Relaxed structures: LaTaN2O

In LaTaN2O, every La atom was replaced by Al, Ti or Sb. Each began in the structure of LaTaN2O, and the atoms and the lattice relaxed within its symmetry.

LaTaN2O (Fmmm), relaxed in PBEsol (Quantum ESPRESSO):
{"group": "Fmmm", "cell": {"a": 7.857, "b": 7.973, "c": 8.249}, "sites": [["La", "8i", 0, 0, 0.2537], ["N", "8f", 0.25, 0.25, 0.25], ["N", "8g", 0.1864, 0, 0.5], ["O", "8h", 0, 0.1855, 0], ["Ta", "8e", 0.25, 0.25, 0]]}

LaTaN2O (Fmmm), relaxed in PBE (VASP):
{"group": "Fmmm", "cell": {"a": 7.945, "b": 8.055, "c": 8.31}, "sites": [["La", "8i", 0, 0, 0.2545], ["N", "8f", 0.25, 0.25, 0.25], ["N", "8g", 0.1873, 0, 0.5], ["O", "8h", 0, 0.1867, 0], ["Ta", "8e", 0.25, 0.25, 0]]}

LaTaN2O (Fmmm), relaxed in optB88-vdW (SIESTA):
{"group": "Fmmm", "cell": {"a": 7.952, "b": 8.072, "c": 8.322}, "sites": [["La", "8i", 0, 0, 0.253], ["N", "8f", 0.25, 0.25, 0.25], ["N", "8g", 0.1891, 0, 0.5], ["O", "8h", 0, 0.1879, 0], ["Ta", "8e", 0.25, 0.25, 0]]}

AlTaN2O (Fmmm), unstable to distortion according to a learned potential, relaxed in PBE (VASP):
{"group": "Fmmm", "cell": {"a": 7.672, "b": 7.841, "c": 8.139}, "sites": [["Al", "8i", 0, 0, 0.3223], ["N", "8f", 0.25, 0.25, 0.25], ["N", "8g", 0.1628, 0, 0.5], ["O", "8h", 0, 0.1731, 0], ["Ta", "8e", 0.25, 0.25, 0]]}

AlTaN2O (Fmmm), unstable to distortion according to a learned potential, relaxed in optB88-vdW (SIESTA):
{"group": "Fmmm", "cell": {"a": 7.672, "b": 7.827, "c": 8.099}, "sites": [["Al", "8i", 0, 0, 0.3147], ["N", "8f", 0.25, 0.25, 0.25], ["N", "8g", 0.1619, 0, 0.5], ["O", "8h", 0, 0.1685, 0], ["Ta", "8e", 0.25, 0.25, 0]]}

TiTaN2O (Fmmm), spin-polarized, unstable to distortion according to a learned potential, relaxed in PBE (VASP):
{"group": "Fmmm", "cell": {"a": 7.49, "b": 7.691, "c": 8.112}, "sites": [["N", "8f", 0.25, 0.25, 0.25], ["N", "8g", 0.152, 0, 0.5], ["O", "8h", 0, 0.1579, 0], ["Ta", "8e", 0.25, 0.25, 0], ["Ti", "8i", 0, 0, 0.2879]]}

TiTaN2O (Fmmm), spin-polarized, unstable to distortion according to a learned potential, relaxed in optB88-vdW (SIESTA):
{"group": "Fmmm", "cell": {"a": 7.49, "b": 7.671, "c": 8.091}, "sites": [["N", "8f", 0.25, 0.25, 0.25], ["N", "8g", 0.1514, 0, 0.5], ["O", "8h", 0, 0.1561, 0], ["Ta", "8e", 0.25, 0.25, 0], ["Ti", "8i", 0, 0, 0.2832]]}

SbTaN2O (Fmmm), unstable to distortion according to a learned potential, relaxed in PBE (VASP):
{"group": "Fmmm", "cell": {"a": 7.785, "b": 8.149, "c": 8.373}, "sites": [["N", "8f", 0.25, 0.25, 0.25], ["N", "8g", 0.1746, 0, 0.5], ["O", "8h", 0, 0.1975, 0], ["Sb", "8i", 0, 0, 0.2955], ["Ta", "8e", 0.25, 0.25, 0]]}

SbTaN2O (Fmmm), unstable to distortion according to a learned potential, relaxed in optB88-vdW (SIESTA):
{"group": "Fmmm", "cell": {"a": 7.785, "b": 8.159, "c": 8.406}, "sites": [["N", "8f", 0.25, 0.25, 0.25], ["N", "8g", 0.1779, 0, 0.5], ["O", "8h", 0, 0.196, 0], ["Sb", "8i", 0, 0, 0.2888], ["Ta", "8e", 0.25, 0.25, 0]]}
